Relaxed structures: In5Al3PSb7

One point defect at a time was put into In5Al3PSb7: In vacancy (site 4 of 5); In vacancy (site 5 of 5); Sb vacancy (site 2 of 7). The perfect cell has 32 atoms. Its lattice was held, and the atoms relaxed.

A neutral In vacancy (site 4 of 5) in In5Al3PSb7 (Pm), 32-atom cell, relaxed in r2SCAN:
31
Lattice="0 -8.923 0 -7.7524 -4.4615 0.0051 2.5937 4.4615 -14.6241" pbc="T T T"
Sb -0.069 -4.464 -13.808
Sb -0.069 0.003 -13.808
Sb -3.757 -6.692 -13.699
Sb -3.816 -2.231 -13.679
In 0.093 -4.594 -10.967
In 0.093 0.132 -10.967
In -3.808 -6.692 -10.846
In -3.979 -2.231 -10.829
Sb 1.277 -2.231 -9.993
Sb -2.498 -4.424 -9.848
Sb -2.498 -0.038 -9.848
Sb 1.283 2.231 -9.499
Al -2.457 -4.453 -7.162
Al -2.457 -0.008 -7.162
In 1.232 -2.231 -7.142
P -1.662 -6.692 -6.481
P -1.36 -2.231 -6.499
Sb -5.072 -9.149 -6.395
Sb -5.072 -4.236 -6.395
In -1.375 -6.692 -3.965
In -1.301 -2.231 -3.917
Al -5.116 -8.957 -3.737
Al -5.116 -4.428 -3.737
Sb 0.076 -4.488 -2.949
Sb 0.076 0.026 -2.949
Sb -3.907 -2.231 -2.753
Sb -3.978 -6.692 -2.748
In 0.006 -4.474 -0.12
Al -3.87 -2.231 -0.073
In 0.006 0.012 -0.12
Al -3.919 -6.692 -0.037

A neutral In vacancy (site 4 of 5) in In5Al3PSb7 (Pm), 32-atom cell, relaxed in PBEsol:
31
Lattice="0 -8.8805 0 -7.7156 -4.4403 0.009 2.5888 4.4403 -14.5666" pbc="T T T"
Sb -0.057 -4.452 -13.725
Sb -0.057 0.011 -13.725
Sb -3.738 -6.66 -13.638
Sb -3.798 -2.22 -13.594
In 0.12 -4.606 -10.88
In 0.12 0.166 -10.88
In -3.78 -6.66 -10.79
In -4.005 -2.22 -10.743
Sb 1.275 -2.22 -9.934
Sb -2.477 -4.395 -9.796
Sb -2.477 -0.045 -9.796
Sb 1.278 2.22 -9.23
Al -2.45 -4.463 -7.107
In 1.237 -2.22 -7.088
Al -2.45 0.022 -7.107
Sb -5.095 -9.16 -6.45
P -1.467 -6.66 -6.533
Sb -5.095 -4.161 -6.45
P -1.357 -2.22 -6.494
In -1.358 -6.66 -4.003
In -1.301 -2.22 -3.925
Al -5.107 -8.917 -3.776
Al -5.107 -4.404 -3.776
Sb 0.069 -4.468 -2.943
Sb 0.069 0.027 -2.943
Sb -3.954 -6.66 -2.777
Sb -3.898 -2.22 -2.767
In 0.003 -4.448 -0.125
Al -3.854 -2.22 -0.084
In 0.003 0.008 -0.125
Al -3.898 -6.66 -0.041

A neutral In vacancy (site 5 of 5) in In5Al3PSb7 (Pm), 32-atom cell, relaxed in r2SCAN:
31
Lattice="0 -8.923 0 -7.7524 -4.4615 0.0051 2.5937 4.4615 -14.6241" pbc="T T T"
Sb -0.104 -4.461 -13.778
Sb -3.764 -6.675 -13.663
Sb -3.764 -2.248 -13.663
Sb -0.091 0 -13.559
In 0.068 -4.461 -10.925
In -3.876 -6.762 -10.796
In -3.876 -2.161 -10.796
Sb 1.09 -1.893 -10.139
Sb 1.09 1.893 -10.139
Sb -2.174 0 -9.939
Sb -2.538 -4.461 -9.827
In 1.142 -6.71 -7.3
In 1.142 -2.213 -7.3
Al -2.443 -4.461 -7.152
Al -2.415 0 -7.239
P -1.392 -6.692 -6.487
P -1.392 -2.231 -6.487
Sb -5.055 -8.923 -6.38
Sb -5.061 -4.461 -6.304
In -1.325 -6.69 -3.897
In -1.325 -2.233 -3.897
Al -5.129 -8.923 -3.678
Al -5.148 -4.461 -3.642
Sb 0.078 -4.461 -2.878
Sb 0.063 0 -2.873
Sb -3.928 -6.687 -2.727
Sb -3.928 -2.236 -2.727
Al -3.855 -6.64 -0.009
In -0.089 -4.461 -0.024
Al -3.855 -2.283 -0.009
In -0.012 0 -0.036

A neutral In vacancy (site 5 of 5) in In5Al3PSb7 (Pm), 32-atom cell, relaxed in PBEsol:
31
Lattice="0 -8.8805 0 -7.7156 -4.4403 0.009 2.5888 4.4403 -14.5666" pbc="T T T"
Al -1.222 -2.141 -14.558
Al -1.222 2.141 -14.558
Sb -0.097 -4.44 -13.707
Sb -3.735 -6.634 -13.6
Sb -3.735 -2.247 -13.6
Sb -0.079 0 -13.364
In 0.096 -4.44 -10.861
In -3.869 -6.749 -10.741
In -3.869 -2.131 -10.741
Sb 1.05 -1.816 -10.13
Sb 1.05 1.816 -10.13
Sb -2.086 0 -9.935
Sb -2.523 -4.44 -9.799
In 1.134 -6.68 -7.297
In 1.134 -2.201 -7.297
Al -2.394 0 -7.233
Al -2.426 -4.44 -7.126
P -1.381 -6.662 -6.473
P -1.381 -2.219 -6.473
Sb -5.032 -8.881 -6.377
Sb -5.039 -4.44 -6.289
In -1.317 -6.658 -3.894
In -1.317 -2.223 -3.894
Al -5.103 -8.881 -3.67
Al -5.12 -4.44 -3.63
Sb 0.07 -4.44 -2.854
Sb 0.057 0 -2.855
Sb -3.903 -6.655 -2.705
Sb -3.903 -2.226 -2.705
In -0.122 -4.44 -0.011
In -0.006 0 -0.027

A neutral Sb vacancy (site 2 of 7) in In5Al3PSb7 (Pm), 32-atom cell, relaxed in r2SCAN:
31
Lattice="0 -8.923 0 -7.7524 -4.4615 0.0051 2.5937 4.4615 -14.6241" pbc="T T T"
Sb -0.103 -4.461 -13.85
Sb -0.143 0 -13.892
Sb -3.808 -6.69 -13.688
Sb -3.808 -2.233 -13.688
In 0.106 -4.461 -11.021
In 0.094 0 -10.966
In -3.858 -6.655 -10.824
In -3.858 -2.268 -10.824
Sb -2.436 -4.461 -9.832
Sb 1.323 -2.27 -9.76
Sb -2.496 0 -9.84
Sb 1.323 2.27 -9.76
Al -1.781 0 -7.305
Al -2.44 -4.461 -7.16
In -6.385 -10.789 -6.754
In -6.385 -7.057 -6.754
P -1.33 -6.692 -6.448
Sb -5.039 -4.461 -6.36
P -1.33 -2.231 -6.448
Al -5.509 -8.923 -4.156
In -1.487 -6.756 -3.863
In -1.487 -2.167 -3.863
Al -5.143 -4.461 -3.716
Sb -0.128 -4.461 -2.96
Sb -4.145 -6.824 -2.889
Sb -4.145 -2.099 -2.889
Sb 0.049 0 -2.934
Al -3.96 -11.112 -0.152
Al -3.96 -6.734 -0.152
In -0.035 -4.461 -0.108
In -0.021 0 -0.112

A neutral Sb vacancy (site 2 of 7) in In5Al3PSb7 (Pm), 32-atom cell, relaxed in PBEsol:
31
Lattice="0 -8.8805 0 -7.7156 -4.4403 0.009 2.5888 4.4403 -14.5666" pbc="T T T"
Sb -0.089 -4.44 -13.791
Sb -0.132 0 -13.841
Sb -3.786 -6.659 -13.623
Sb -3.786 -2.222 -13.623
In 0.142 -4.44 -10.977
In 0.113 0 -10.931
In -3.841 -6.617 -10.771
In -3.841 -2.264 -10.771
Sb -2.402 -4.44 -9.791
Sb -2.474 0 -9.813
Sb 1.314 -2.254 -9.678
Sb 1.314 2.254 -9.678
Al -1.735 0 -7.28
Al -2.415 -4.44 -7.118
In -6.346 -10.719 -6.676
In -6.346 -7.042 -6.676
P -1.308 -6.648 -6.414
Sb -5.026 -4.44 -6.357
P -1.308 -2.232 -6.414
Al -5.509 -8.881 -4.222
In -1.498 -6.725 -3.842
In -1.498 -2.155 -3.842
Al -5.105 -4.44 -3.711
Sb -0.134 -4.44 -2.957
Sb -4.152 -6.817 -2.889
Sb -4.152 -2.064 -2.889
Sb 0.052 0 -2.935
Al -3.941 -11.056 -0.162
Al -3.941 -6.705 -0.162
In -0.028 -4.44 -0.12
In -0.016 0 -0.126
